Relaxed structures: NiGe

Superlattices of NiGe and PdGe were built with (100) interfaces. Each has n planes of Ni and then n of Pd, and n was varied. Each stands free: its atoms and lattice relaxed, so the two kinds of layer share one in-plane lattice. The two pure crystals are given unstrained, in the same structure.

NiPdGe2 (P21/m), 1 + 1 superlattice, relaxed in PBE (Quantum ESPRESSO):
{"group": "P2_1/m", "cell": {"a": 5.653, "b": 3.521, "c": 6.108, "beta": 90.33}, "sites": [["Ge", "2e", 0.1716, 0.75, 0.4145], ["Ge", "2e", 0.2908, 0.25, 0.9207], ["Ni", "2e", 0.0064, 0.75, 0.8099], ["Pd", "2e", 0.4978, 0.25, 0.3058]]}

NiPdGe2 (Pmn21), 2 + 2 superlattice, relaxed in PBE (Quantum ESPRESSO):
{"group": "Pmn2_1", "cell": {"a": 3.572, "b": 11.183, "c": 6.095}, "sites": [["Ge", "2a", 0, 0.027, 0.0897], ["Ge", "2a", 0, 0.2603, 0.4162], ["Ge", "2a", 0, 0.5324, 0.0795], ["Ge", "2a", 0, 0.7987, 0.4142], ["Ni", "2a", 0, 0.1141, 0.6953], ["Ni", "2a", 0, 0.881, 0.8068], ["Pd", "2a", 0, 0.3645, 0.8068], ["Pd", "2a", 0, 0.6314, 0.6915]]}
